Relaxed structures: Sr2Zr2Sb2OF2

Films of Sr2Zr2Sb2OF2 with (100) faces were cut to different thicknesses. Each has the bulk's composition, and bare surfaces. Indices refer to the conventional cell of the ordered crystal (I4/mmm). The in-plane lattice was held at the bulk's, and all atoms relaxed.

Sr2Zr2Sb2OF2 (I4/mmm), relaxed in PBEsol:
{"group": "I4/mmm", "cell": {"a": 4.314, "c": 20.202}, "sites": [["F", "4d", 0, 0.5, 0.25], ["O", "2a", 0, 0, 0], ["Sb", "4e", 0, 0, 0.3964], ["Sr", "4e", 0, 0, 0.1876], ["Zr", "4c", 0, 0.5, 0]]}

The (100) surface of Sr2Zr2Sb2OF2 (I4/mmm), 4.3 Å film, relaxed in r2SCAN:
18
Lattice="20.4879 0 0 0 4.3504 0 0 0 15.1569" pbc="T T F"
Zr 0 0 5.229
Sb 2.008 2.175 5.238
Sb 18.48 2.175 5.238
F 5.908 0 6.974
F 14.58 0 6.974
Sr 3.544 0 7.24
Sr 16.944 0 7.24
Zr 0 2.175 7.302
O 0 0 7.482
O 10.244 2.175 7.675
Zr 10.244 0 7.855
Sr 6.7 2.175 7.917
Sr 13.788 2.175 7.917
F 4.336 2.175 8.183
F 16.152 2.175 8.183
Sb 8.236 0 9.918
Sb 12.252 0 9.918
Zr 10.244 2.175 9.928

The (100) surface of Sr2Zr2Sb2OF2 (I4/mmm), 4.3 Å film, relaxed in PBEsol:
18
Lattice="20.2026 0 0 0 4.3135 0 0 0 15.1569" pbc="T T F"
Zr 0 0 5.208
Sb 2.004 2.157 5.231
Sb 18.198 2.157 5.231
F 5.838 0 6.972
F 14.365 0 6.972
Sr 3.489 0 7.24
Sr 16.714 0 7.24
Zr 0 2.157 7.269
O 0 0 7.43
O 10.101 2.157 7.727
Zr 10.101 0 7.888
Sr 6.613 2.157 7.917
Sr 13.59 2.157 7.917
F 4.264 2.157 8.185
F 15.939 2.157 8.185
Sb 8.097 0 9.926
Sb 12.106 0 9.926
Zr 10.101 2.157 9.949

The (100) surface of Sr2Zr2Sb2OF2 (I4/mmm), 6.5 Å film, relaxed in r2SCAN:
27
Lattice="20.4879 0 0 0 4.3504 0 0 0 17.3137" pbc="T T F"
Sb 2.029 2.175 6.415
O 10.244 2.175 6.396
Sb 18.459 2.175 6.415
Zr 0 0 6.531
Zr 10.244 0 6.478
F 5.308 0 6.671
F 15.18 0 6.671
Sr 6.261 2.175 6.655
Sr 14.226 2.175 6.655
O 0 0 8.657
Sr 3.67 0 8.657
Sb 8.186 0 8.657
Sb 12.302 0 8.657
Sr 16.818 0 8.657
Zr 0 2.175 8.657
F 5.036 2.175 8.657
Zr 10.244 2.175 8.657
F 15.452 2.175 8.657
F 5.308 0 10.643
F 15.18 0 10.643
Sr 6.261 2.175 10.658
Sr 14.226 2.175 10.658
Zr 0 0 10.783
Zr 10.244 0 10.836
Sb 2.029 2.175 10.899
O 10.244 2.175 10.918
Sb 18.459 2.175 10.899

The (100) surface of Sr2Zr2Sb2OF2 (I4/mmm), 6.5 Å film, relaxed in PBEsol:
27
Lattice="20.2026 0 0 0 4.3135 0 0 0 17.3137" pbc="T T F"
Sb 2.025 2.157 6.438
O 10.101 2.157 6.413
Sb 18.177 2.157 6.438
Zr 10.101 0 6.504
Zr 0 0 6.555
F 5.244 0 6.654
F 14.959 0 6.654
Sr 6.189 2.157 6.668
Sr 14.014 2.157 6.668
O 0 0 8.657
Sr 3.619 0 8.657
Sb 8.058 0 8.657
Sb 12.144 0 8.657
Sr 16.584 0 8.657
Zr 0 2.157 8.657
F 4.976 2.157 8.657
Zr 10.101 2.157 8.657
F 15.226 2.157 8.657
Sr 6.189 2.157 10.646
Sr 14.014 2.157 10.646
F 5.244 0 10.66
F 14.959 0 10.66
Zr 0 0 10.758
Zr 10.101 0 10.809
Sb 2.025 2.157 10.876
O 10.101 2.157 10.901
Sb 18.177 2.157 10.876

The (100) surface of Sr2Zr2Sb2OF2 (I4/mmm), 8.6 Å film, relaxed in r2SCAN:
36
Lattice="20.4879 0 0 0 4.3504 0 0 0 19.4706" pbc="T T F"
O 10.244 2.175 6.074
Zr 10.244 0 6.339
F 4.965 0 6.646
F 15.523 0 6.646
Sr 5.838 2.175 6.687
Sr 14.65 2.175 6.687
Sb 1.977 2.175 6.759
Sb 18.511 2.175 6.759
Zr 0 0 6.899
Sb 8.071 0 8.203
Sb 12.417 0 8.203
Zr 10.244 2.175 8.29
Sr 3.611 0 8.791
Sr 16.877 0 8.791
F 4.97 2.175 8.837
F 15.518 2.175 8.837
O 0 0 8.983
Zr 0 2.175 9.109
Zr 10.244 0 10.362
O 10.244 2.175 10.488
F 5.274 0 10.634
F 15.213 0 10.634
Sr 6.633 2.175 10.68
Sr 13.855 2.175 10.68
Zr 0 0 11.18
Sb 2.173 2.175 11.268
Sb 18.315 2.175 11.268
Zr 10.244 2.175 12.572
Sb 8.267 0 12.711
Sb 12.221 0 12.711
Sr 4.406 0 12.784
Sr 16.082 0 12.784
F 5.279 2.175 12.825
F 15.209 2.175 12.825
Zr 0 2.175 13.131
O 0 0 13.397

The (100) surface of Sr2Zr2Sb2OF2 (I4/mmm), 8.6 Å film, relaxed in PBEsol:
36
Lattice="20.2026 0 0 0 4.3135 0 0 0 19.4706" pbc="T T F"
O 10.101 2.157 6.146
Zr 10.101 0 6.369
F 4.933 0 6.643
F 15.27 0 6.643
Sb 1.978 2.157 6.732
Sr 5.804 2.157 6.716
Sr 14.398 2.157 6.716
Sb 18.224 2.157 6.732
Zr 0 0 6.851
Sb 7.973 0 8.269
Sb 12.23 0 8.269
Zr 10.101 2.157 8.359
Sr 3.557 0 8.773
Sr 16.646 0 8.773
F 4.912 2.157 8.836
F 15.291 2.157 8.836
O 0 0 8.935
Zr 0 2.157 9.016
Zr 10.101 0 10.454
O 10.101 2.157 10.536
F 5.189 0 10.634
F 15.013 0 10.634
Sr 6.544 2.157 10.697
Sr 13.658 2.157 10.697
Zr 0 0 11.111
Sb 2.129 2.157 11.201
Sb 18.074 2.157 11.201
Zr 10.101 2.157 12.62
Sb 8.123 0 12.738
Sb 12.08 0 12.738
Sr 4.297 0 12.755
Sr 15.906 0 12.755
F 5.168 2.157 12.828
F 15.034 2.157 12.828
Zr 0 2.157 13.102
O 0 0 13.325
